Computed properties of Ni3RhPt4 (I4/mmm)

This crystal was modelled from CoPt (P4/mmm) by replacing 75% of the Co by Ni in an ordered pattern, then replacing Co by Rh.

The geometry is from PBEsol (VASP, 450 eV cutoff) under symmetry constraints. Single-point runs followed with r2SCAN (VASP). Values from the machine-learned potential SevenNet-l3i5 follow a separate relaxation.

Computing times, on virtual CPUs of a shared AMD EPYC server
Method | k-points | One run
PBEsol (VASP) | 10×10×10 | not given
r2SCAN (VASP) | 10×10×10 | not given
SevenNet-l3i5 | n/a | 1 s on 1 CPU
PBEsol+DMFT (w2dynamics) | 10×10×10 | 22 min on 8 CPUs
One run is the wall time to compute the 8-atom cell from scratch, at fixed geometry with those k-points, plus any analysis of its bands, orbitals and charges, which differs between methods. DMFT's k-points and times are for primitive cells, which can have fewer atoms, and one run covers its bands and all the iterations of its loop.

The density of states is a broadened average over interpolated bands, and can be 20% or more from the value at the Fermi level itself. Bulk Ni3RhPt4 was computed with parallel spins. At its relaxed geometry under PBEsol, one antiparallel start ends about 30 meV per magnetic atom higher, and no other order was tried.

Property | Method and value
Formation energy (eV/atom) | PBEsol gives −0.059, SevenNet-l3i5 gives −0.064
Spin moment per atom (μB) | PBEsol gives 0.41, r2SCAN gives 0.52
Volume per atom (Å³) | PBEsol gives 13.25, SevenNet-l3i5 gives 13.84
Bulk modulus (GPa) | SevenNet-l3i5 gives 234
Density of states at E_F (states/eV per atom) | PBEsol gives 1.52, r2SCAN gives 1.08

It has no band gap in PBEsol, and the states at the Fermi level are mainly Ni d and Pt d. Dynamical mean-field theory (PBEsol+DMFT in w2dynamics; U = 8.5 eV and J = 0.93 eV on Ni d; U = 4.5 eV and J = 0.67 eV on Rh d) describes the paramagnet at 600 K. Such results depend on U and J. The paramagnet is a Fermi liquid. It has a mass enhancement of 1.7 and no large unscreened d moment.

At 0 K, SevenNet-l3i5 finds no imaginary vibration in a supercell of 64 atoms.

data_Ni3RhPt4
_symmetry_space_group_name_H-M 'I4/mmm'
_symmetry_Int_Tables_number 139
_cell_length_a 5.353
_cell_length_b 5.353
_cell_length_c 7.401
_cell_angle_alpha 90
_cell_angle_beta 90
_cell_angle_gamma 90
loop_
_atom_site_label
_atom_site_fract_x
_atom_site_fract_y
_atom_site_fract_z
Ni1 0 0.5 0
Ni2 0 0 0
Rh1 0 0 0.5
Pt1 0.25 0.25 0.25